Relaxed structures: Hf3Ti5Si8

The amount of Al in Hf3Ti5Si8 was varied, by putting it in place of one Si atom (site 8 of 8) in cells of 32 and 16 atoms. In each cell the atoms and the lattice relaxed.

Hf3Ti5Si8 (Pm), relaxed in PBEsol (VASP):
{"group": "Pm", "cell": {"a": 8.305, "b": 3.672, "c": 8.34, "beta": 104.97}, "sites": [["Hf", "1a", 0.4764, 0, 0.1506], ["Hf", "1b", 0.1512, 0.5, 0.9766], ["Hf", "1b", 0.6529, 0.5, 0.4762], ["Si", "1a", 0.1498, 0, 0.208], ["Si", "1a", 0.3024, 0, 0.8334], ["Si", "1a", 0.6525, 0, 0.7072], ["Si", "1a", 0.8103, 0, 0.3417], ["Si", "1b", 0.1972, 0.5, 0.6503], ["Si", "1b", 0.3366, 0.5, 0.3076], ["Si", "1b", 0.7097, 0.5, 0.1505], ["Si", "1b", 0.8408, 0.5, 0.8005], ["Ti", "1a", 0.3472, 0, 0.5254], ["Ti", "1a", 0.8499, 0, 0.0224], ["Ti", "1a", 0.9753, 0, 0.6521], ["Ti", "1b", 0.0244, 0.5, 0.3496], ["Ti", "1b", 0.5234, 0.5, 0.8479]]}

Al substituting for Si (site 8 of 8) in Hf3Ti5Si8 (Pm), 6.25% Al, relaxed in PBEsol (VASP):
32
Lattice="0 -7.3596 0 8.3213 0 0.0043 -2.1549 3.6798 8.0829" pbc="T T T"
Ti 6.961 0 0.134
Ti 7.025 -3.68 0.19
Si 5.579 -5.514 1.224
Hf 3.637 -3.68 1.22
Si 5.579 -1.846 1.224
Hf 3.659 0 1.22
Si 0.809 -3.68 1.68
Al 0.739 0 1.685
Si 2.126 -5.526 2.486
Si 2.126 -1.833 2.486
Si 5.976 -3.68 2.773
Si 6.045 0 2.752
Ti -0.573 -5.457 2.865
Ti -0.573 -1.903 2.865
Hf 4.41 -5.535 3.846
Hf 4.41 -1.825 3.846
Ti 1.758 -3.68 4.25
Ti 1.778 0 4.276
Ti 6.715 -3.68 5.268
Si 0.253 -1.844 5.268
Ti 6.727 0 5.272
Si 0.253 1.844 5.268
Si 3.914 -3.68 5.694
Si 3.921 0 5.722
Si 5.275 -1.838 6.465
Si 5.275 1.838 6.465
Si 0.738 0 6.738
Si 0.717 -3.68 6.757
Ti 2.538 -1.846 6.852
Ti 2.538 1.846 6.852
Hf -0.835 -1.817 7.876
Hf -0.835 1.817 7.876

Al substituting for Si (site 8 of 8) in Hf3Ti5Si8 (Pm), 12.5% Al, relaxed in PBEsol (VASP):
16
Lattice="0 -3.6773 0 -8.3495 0 -0.0027 2.1637 0 -8.1263" pbc="T T T"
Ti 0.803 0 -7.991
Si -0.592 -1.839 -6.896
Hf -2.521 0 -6.906
Al -5.427 0 -6.44
Si -4.06 -1.839 -5.629
Si -0.154 0 -5.355
Ti -6.784 -1.839 -5.202
Hf -1.761 -1.839 -4.268
Ti -4.403 0 -3.829
Si -5.923 -1.839 -2.82
Ti 0.563 0 -2.838
Si -2.249 0 -2.403
Si -0.89 -1.839 -1.639
Si -5.447 0 -1.339
Ti -3.63 -1.839 -1.245
Hf -7.013 -1.839 -0.234
